Relaxed structures: CaAuCu4

One point defect at a time was put into CaAuCu4: Cu vacancy; N interstitial. The perfect cell has 24 atoms. Its lattice was held, and the atoms relaxed.

CaAuCu4 (F-43m), relaxed in PBEsol (VASP):
{"group": "F-43m", "cell": {"a": 7.042}, "sites": [["Au", "4c", 0.25, 0.25, 0.25], ["Ca", "4a", 0, 0, 0], ["Cu", "16e", 0.1242, 0.1242, 0.6242]]}

A neutral Cu vacancy in CaAuCu4 (F-43m), 24-atom cell, relaxed in r2SCAN (VASP):
{"group": "R3m", "cell": {"a": 10.035, "c": 12.29}, "sites": [["Au", "3a", 0, 0, 0.747], ["Au", "9b", 0.0069, 0.5034, 0.7526], ["Ca", "3a", 0, 0, 0.995], ["Ca", "9b", 0.0136, 0.5068, 0.0029], ["Cu", "9b", 0.0035, 0.5017, 0.3747], ["Cu", "9b", 0.0815, 0.163, 0.5449], ["Cu", "9b", 0.1662, 0.0831, 0.2028], ["Cu", "18c", 0.0013, 0.2531, 0.8747]]}

A neutral Cu vacancy in CaAuCu4 (F-43m), 24-atom cell, relaxed in PBEsol (VASP):
{"group": "R3m", "cell": {"a": 9.96, "c": 12.198}, "sites": [["Au", "3a", 0, 0, 0.7479], ["Au", "9b", 0.0066, 0.5033, 0.7522], ["Ca", "3a", 0, 0, 0.9961], ["Ca", "9b", 0.0117, 0.5059, 0.0024], ["Cu", "9b", 0.0032, 0.5016, 0.3749], ["Cu", "9b", 0.0815, 0.1631, 0.5434], ["Cu", "9b", 0.1663, 0.0831, 0.2043], ["Cu", "18c", 0.0011, 0.2527, 0.8748]]}

A neutral N interstitial in CaAuCu4 (F-43m), 24-atom cell, relaxed in r2SCAN (VASP):
{"group": "R3m", "cell": {"a": 10.035, "c": 12.29}, "sites": [["Au", "3a", 0, 0, 0.2083], ["Au", "9b", 0.0069, 0.5035, 0.2504], ["Ca", "3a", 0, 0, 0.9787], ["Ca", "9b", 0.0233, 0.5117, 0.0008], ["Cu", "3a", 0, 0, 0.6213], ["Cu", "9b", 0.011, 0.5055, 0.6166], ["Cu", "9b", 0.0852, 0.1703, 0.7789], ["Cu", "9b", 0.1875, 0.0937, 0.4661], ["Cu", "18c", 0.088, 0.4182, 0.7859], ["N", "3a", 0, 0, 0.3884]]}

A neutral N interstitial in CaAuCu4 (F-43m), 24-atom cell, relaxed in PBEsol (VASP):
{"group": "R3m", "cell": {"a": 9.96, "c": 12.198}, "sites": [["Au", "3a", 0, 0, 0.2086], ["Au", "9b", 0.0062, 0.5031, 0.2498], ["Ca", "3a", 0, 0, 0.9791], ["Ca", "9b", 0.0219, 0.511, 0.0006], ["Cu", "3a", 0, 0, 0.622], ["Cu", "9b", 0.0095, 0.5047, 0.6169], ["Cu", "9b", 0.0852, 0.1703, 0.7798], ["Cu", "9b", 0.1856, 0.0928, 0.4666], ["Cu", "18c", 0.0876, 0.4181, 0.7857], ["N", "3a", 0, 0, 0.3855]]}
